Relaxed structures: LaYAl2O6

Biaxial strain was applied to LaYAl2O6 in the (0001) plane. Positive strain is tensile. The atoms and the rest of the lattice relaxed, so that the only stress is the imposed one.

LaYAl2O6 (R32), -0.8% biaxial strain in the (0001) plane, relaxed in PBEsol (Quantum ESPRESSO):
{"group": "R32", "cell": {"a": 5.272, "c": 12.917}, "sites": [["Al", "6c", 0, 0, 0.2499], ["La", "3b", 0, 0, 0.5], ["O", "9d", 0, 0.4298, 0], ["O", "9e", 0, 0.5472, 0.5], ["Y", "3a", 0, 0, 0]]}

LaYAl2O6 (R32), +0.8% biaxial strain in the (0001) plane, relaxed in PBEsol (Quantum ESPRESSO):
{"group": "R32", "cell": {"a": 5.357, "c": 12.814}, "sites": [["Al", "6c", 0, 0, 0.2497], ["La", "3b", 0, 0, 0.5], ["O", "9d", 0, 0.4264, 0], ["O", "9e", 0, 0.5517, 0.5], ["Y", "3a", 0, 0, 0]]}

LaYAl2O6 (R32), +1.6% biaxial strain in the (0001) plane, relaxed in PBEsol (Quantum ESPRESSO):
{"group": "R32", "cell": {"a": 5.4, "c": 12.765}, "sites": [["Al", "6c", 0, 0, 0.2497], ["La", "3b", 0, 0, 0.5], ["O", "9d", 0, 0.4249, 0], ["O", "9e", 0, 0.5538, 0.5], ["Y", "3a", 0, 0, 0]]}

LaYAl2O6 (R32), +1.6% biaxial strain in the (0001) plane, other dimensions held, relaxed in PBEsol (Quantum ESPRESSO):
{"group": "R32", "cell": {"a": 5.4, "c": 12.865}, "sites": [["Al", "6c", 0, 0, 0.2496], ["La", "3b", 0, 0, 0.5], ["O", "9d", 0, 0.4247, 0], ["O", "9e", 0, 0.5537, 0.5], ["Y", "3a", 0, 0, 0]]}
